Relaxed structures: Ni2AuSn4

In Ni2AuSn4, one Ni atom in 8 was replaced by Zn or Ag. All runs used one cell of 28 atoms, in which the atoms and the lattice relaxed.

Ni2AuSn4 (R-3m), relaxed in BEEF-vdW (VASP):
{"group": "R-3m", "cell": {"a": 4.323, "c": 27.339}, "sites": [["Au", "3a", 0, 0, 0], ["Ni", "6c", 0, 0, 0.0999], ["Sn", "6c", 0, 0, 0.2002], ["Sn", "6c", 0, 0, 0.3898]]}

Zn substituting for Ni in Ni2AuSn4 (R-3m), 1 in 8, relaxed in r2SCAN (our DFT code):
{"group": "R3m", "cell": {"a": 8.55, "c": 26.693}, "sites": [["Au", "3a", 0, 0, 0.9993], ["Au", "9b", 0.1677, 0.3354, 0.3342], ["Ni", "3a", 0, 0, 0.0991], ["Ni", "9b", 0.0004, 0.5002, 0.1], ["Ni", "9b", 0.0011, 0.5006, 0.9001], ["Sn", "3a", 0, 0, 0.1993], ["Sn", "3a", 0, 0, 0.3901], ["Sn", "3a", 0, 0, 0.6112], ["Sn", "3a", 0, 0, 0.7964], ["Sn", "9b", 0.0021, 0.5011, 0.7984], ["Sn", "9b", 0.011, 0.5055, 0.1994], ["Sn", "9b", 0.1676, 0.3351, 0.7225], ["Sn", "9b", 0.1747, 0.3495, 0.946], ["Zn", "3a", 0, 0, 0.9029]]}

Zn substituting for Ni in Ni2AuSn4 (R-3m), 1 in 8, relaxed in PBEsol (our DFT code):
{"group": "R3m", "cell": {"a": 8.51, "c": 26.559}, "sites": [["Au", "3a", 0, 0, 0.9991], ["Au", "9b", 0.1678, 0.3356, 0.3343], ["Ni", "3a", 0, 0, 0.0988], ["Ni", "9b", 0.0005, 0.5003, 0.0998], ["Ni", "9b", 0.0014, 0.5007, 0.9005], ["Sn", "3a", 0, 0, 0.1994], ["Sn", "3a", 0, 0, 0.3894], ["Sn", "3a", 0, 0, 0.612], ["Sn", "3a", 0, 0, 0.7963], ["Sn", "9b", 0.0022, 0.5011, 0.7983], ["Sn", "9b", 0.0114, 0.5057, 0.1994], ["Sn", "9b", 0.1677, 0.3354, 0.7218], ["Sn", "9b", 0.1745, 0.3489, 0.9466], ["Zn", "3a", 0, 0, 0.9026]]}

Zn substituting for Ni in Ni2AuSn4 (R-3m), 1 in 8, relaxed in BEEF-vdW (VASP):
{"group": "R3m", "cell": {"a": 8.736, "c": 27.377}, "sites": [["Au", "3a", 0, 0, 0.0001], ["Au", "9b", 0.0023, 0.5012, 0.999], ["Ni", "3a", 0, 0, 0.9005], ["Ni", "9b", 0.1668, 0.3336, 0.233], ["Ni", "9b", 0.1675, 0.335, 0.4337], ["Sn", "3a", 0, 0, 0.2036], ["Sn", "3a", 0, 0, 0.3895], ["Sn", "3a", 0, 0, 0.6094], ["Sn", "3a", 0, 0, 0.801], ["Sn", "9b", 0.0015, 0.5007, 0.6104], ["Sn", "9b", 0.0183, 0.5092, 0.3878], ["Sn", "9b", 0.1675, 0.3351, 0.5349], ["Sn", "9b", 0.1725, 0.3449, 0.1342], ["Zn", "3a", 0, 0, 0.0968]]}

Zn substituting for Ni in Ni2AuSn4 (R-3m), 1 in 8, relaxed in r2SCAN+rVV10 (our DFT code):
{"group": "R3m", "cell": {"a": 8.507, "c": 26.584}, "sites": [["Au", "3a", 0, 0, 0.9992], ["Au", "9b", 0.1678, 0.3356, 0.3342], ["Ni", "3a", 0, 0, 0.099], ["Ni", "9b", 0.0006, 0.5003, 0.0999], ["Ni", "9b", 0.0012, 0.5006, 0.9003], ["Sn", "3a", 0, 0, 0.1994], ["Sn", "3a", 0, 0, 0.3898], ["Sn", "3a", 0, 0, 0.6114], ["Sn", "3a", 0, 0, 0.7964], ["Sn", "9b", 0.0021, 0.5011, 0.7984], ["Sn", "9b", 0.0109, 0.5054, 0.1994], ["Sn", "9b", 0.1677, 0.3353, 0.7223], ["Sn", "9b", 0.1745, 0.3491, 0.9462], ["Zn", "3a", 0, 0, 0.9027]]}

Zn substituting for Ni in Ni2AuSn4 (R-3m), 1 in 8, relaxed in HSE06 (our DFT code):
{"group": "R3m", "cell": {"a": 8.516, "c": 26.779}, "sites": [["Au", "3a", 0, 0, 0.0007], ["Au", "9b", 0.0032, 0.5016, 0.999], ["Ni", "3a", 0, 0, 0.9007], ["Ni", "9b", 0.167, 0.3341, 0.2331], ["Ni", "9b", 0.1674, 0.3348, 0.4334], ["Sn", "3a", 0, 0, 0.2036], ["Sn", "3a", 0, 0, 0.3891], ["Sn", "3a", 0, 0, 0.6101], ["Sn", "3a", 0, 0, 0.8009], ["Sn", "9b", 0.002, 0.501, 0.6107], ["Sn", "9b", 0.018, 0.509, 0.3871], ["Sn", "9b", 0.1678, 0.3355, 0.5349], ["Sn", "9b", 0.1727, 0.3453, 0.1343], ["Zn", "3a", 0, 0, 0.0971]]}

Ag substituting for Ni in Ni2AuSn4 (R-3m), 1 in 8, relaxed in r2SCAN (our DFT code):
{"group": "R3m", "cell": {"a": 8.548, "c": 26.853}, "sites": [["Ag", "3a", 0, 0, 0.0989], ["Au", "3a", 0, 0, 0.9976], ["Au", "9b", 0.002, 0.501, 0.9993], ["Ni", "3a", 0, 0, 0.8997], ["Ni", "9b", 0.1673, 0.3346, 0.4329], ["Ni", "9b", 0.1676, 0.3351, 0.2339], ["Sn", "3a", 0, 0, 0.2041], ["Sn", "3a", 0, 0, 0.3882], ["Sn", "3a", 0, 0, 0.6105], ["Sn", "3a", 0, 0, 0.8], ["Sn", "9b", 0.015, 0.5075, 0.3869], ["Sn", "9b", 0.1667, 0.3335, 0.9442], ["Sn", "9b", 0.1679, 0.3357, 0.535], ["Sn", "9b", 0.1747, 0.3495, 0.1348]]}

Ag substituting for Ni in Ni2AuSn4 (R-3m), 1 in 8, relaxed in PBEsol (our DFT code):
{"group": "R3m", "cell": {"a": 8.504, "c": 26.745}, "sites": [["Ag", "3a", 0, 0, 0.0991], ["Au", "3a", 0, 0, 0.9978], ["Au", "9b", 0.0025, 0.5012, 0.9993], ["Ni", "3a", 0, 0, 0.8999], ["Ni", "9b", 0.1674, 0.3348, 0.4326], ["Ni", "9b", 0.1676, 0.3351, 0.234], ["Sn", "3a", 0, 0, 0.204], ["Sn", "3a", 0, 0, 0.3874], ["Sn", "3a", 0, 0, 0.6113], ["Sn", "3a", 0, 0, 0.8], ["Sn", "9b", 0.0001, 0.5001, 0.6115], ["Sn", "9b", 0.014, 0.507, 0.3863], ["Sn", "9b", 0.1679, 0.3359, 0.535], ["Sn", "9b", 0.1748, 0.3497, 0.1348]]}

Ag substituting for Ni in Ni2AuSn4 (R-3m), 1 in 8, relaxed in BEEF-vdW (VASP):
{"group": "R3m", "cell": {"a": 8.728, "c": 27.61}, "sites": [["Ag", "3a", 0, 0, 0.9014], ["Au", "3a", 0, 0, 0.0027], ["Au", "9b", 0.1679, 0.3358, 0.3341], ["Ni", "3a", 0, 0, 0.1008], ["Ni", "9b", 0.0016, 0.5008, 0.0998], ["Ni", "9b", 0.0017, 0.5009, 0.8998], ["Sn", "3a", 0, 0, 0.1996], ["Sn", "3a", 0, 0, 0.39], ["Sn", "3a", 0, 0, 0.6114], ["Sn", "3a", 0, 0, 0.7963], ["Sn", "9b", 0.0006, 0.5003, 0.3896], ["Sn", "9b", 0.0025, 0.5013, 0.7983], ["Sn", "9b", 0.0176, 0.5088, 0.1981], ["Sn", "9b", 0.1754, 0.3508, 0.9461]]}

Ag substituting for Ni in Ni2AuSn4 (R-3m), 1 in 8, relaxed in r2SCAN+rVV10 (our DFT code):
{"group": "R3m", "cell": {"a": 8.507, "c": 26.729}, "sites": [["Ag", "3a", 0, 0, 0.0991], ["Au", "3a", 0, 0, 0.9978], ["Au", "9b", 0.002, 0.501, 0.9993], ["Ni", "3a", 0, 0, 0.8999], ["Ni", "9b", 0.1673, 0.3347, 0.4328], ["Ni", "9b", 0.1676, 0.3351, 0.234], ["Sn", "3a", 0, 0, 0.2041], ["Sn", "3a", 0, 0, 0.388], ["Sn", "3a", 0, 0, 0.6107], ["Sn", "3a", 0, 0, 0.7999], ["Sn", "9b", 0.0144, 0.5072, 0.3867], ["Sn", "9b", 0.1667, 0.3334, 0.9443], ["Sn", "9b", 0.1679, 0.3358, 0.535], ["Sn", "9b", 0.1748, 0.3495, 0.1348]]}

Ag substituting for Ni in Ni2AuSn4 (R-3m), 1 in 8, relaxed in HSE06 (our DFT code):
{"group": "R3m", "cell": {"a": 8.504, "c": 26.981}, "sites": [["Ag", "3a", 0, 0, 0.099], ["Au", "3a", 0, 0, 0.9979], ["Au", "9b", 0.0029, 0.5014, 0.9992], ["Ni", "3a", 0, 0, 0.8996], ["Ni", "9b", 0.1676, 0.3351, 0.2336], ["Ni", "9b", 0.1676, 0.3351, 0.4331], ["Sn", "3a", 0, 0, 0.2038], ["Sn", "3a", 0, 0, 0.3883], ["Sn", "3a", 0, 0, 0.6107], ["Sn", "3a", 0, 0, 0.8005], ["Sn", "9b", 0.0163, 0.5081, 0.3867], ["Sn", "9b", 0.1668, 0.3335, 0.9441], ["Sn", "9b", 0.1678, 0.3357, 0.5349], ["Sn", "9b", 0.1752, 0.3504, 0.1352]]}
